Relaxed structures: CdZn2SeTe2

In CdZn2SeTe2, every Cd atom was replaced by Mg or Hg. Each began in the structure of CdZn2SeTe2, and the atoms and the lattice relaxed within its symmetry.

CdZn2SeTe2 (Imm2), relaxed in r2SCAN:
{"group": "Imm2", "cell": {"a": 4.328, "b": 12.897, "c": 6.14}, "sites": [["Cd", "2b", 0, 0.5, 0.5202], ["Se", "2a", 0, 0, 0.2749], ["Te", "4d", 0, 0.3272, 0.237], ["Zn", "4d", 0, 0.1605, 0.4904]]}

CdZn2SeTe2 (Imm2), relaxed in PBEsol:
{"group": "Imm2", "cell": {"a": 4.295, "b": 12.8, "c": 6.085}, "sites": [["Cd", "2b", 0, 0.5, 0.4803], ["Se", "2a", 0, 0, 0.7263], ["Te", "4d", 0, 0.3272, 0.7624], ["Zn", "4d", 0, 0.1604, 0.5093]]}

MgZn2SeTe2 (Imm2), relaxed in r2SCAN:
{"group": "Imm2", "cell": {"a": 4.304, "b": 12.828, "c": 6.086}, "sites": [["Mg", "2b", 0, 0.5, 0.5292], ["Se", "2a", 0, 0, 0.2642], ["Te", "4d", 0, 0.3305, 0.24], ["Zn", "4d", 0, 0.1607, 0.4883]]}

MgZn2SeTe2 (Imm2), relaxed in PBEsol:
{"group": "Imm2", "cell": {"a": 4.279, "b": 12.741, "c": 6.053}, "sites": [["Mg", "2b", 0, 0.5, 0.4712], ["Se", "2a", 0, 0, 0.7338], ["Te", "4d", 0, 0.3299, 0.7611], ["Zn", "4d", 0, 0.1609, 0.5115]]}

HgZn2SeTe2 (Imm2), relaxed in r2SCAN:
{"group": "Imm2", "cell": {"a": 4.335, "b": 12.914, "c": 6.145}, "sites": [["Hg", "2b", 0, 0.5, 0.4866], ["Se", "2a", 0, 0, 0.7221], ["Te", "4d", 0, 0.3257, 0.7628], ["Zn", "4d", 0, 0.1596, 0.5078]]}

HgZn2SeTe2 (Imm2), relaxed in PBEsol:
{"group": "Imm2", "cell": {"a": 4.303, "b": 12.819, "c": 6.089}, "sites": [["Hg", "2b", 0, 0.5, 0.4858], ["Se", "2a", 0, 0, 0.7237], ["Te", "4d", 0, 0.3259, 0.7625], ["Zn", "4d", 0, 0.1597, 0.5078]]}

MgZn2SeTe2 (Imm2), held on the lattice of CdZn2SeTe2, relaxed in r2SCAN:
{"group": "Imm2", "cell": {"a": 4.329, "b": 12.898, "c": 6.14}, "sites": [["Mg", "2b", 0, 0.5, 0.4709], ["Se", "2a", 0, 0, 0.7354], ["Te", "4d", 0, 0.3304, 0.7603], ["Zn", "4d", 0, 0.1607, 0.5116]]}

MgZn2SeTe2 (Imm2), held on the lattice of CdZn2SeTe2, relaxed in PBEsol:
{"group": "Imm2", "cell": {"a": 4.295, "b": 12.8, "c": 6.085}, "sites": [["Mg", "2b", 0, 0.5, 0.4714], ["Se", "2a", 0, 0, 0.7333], ["Te", "4d", 0, 0.3298, 0.7611], ["Zn", "4d", 0, 0.1609, 0.5115]]}
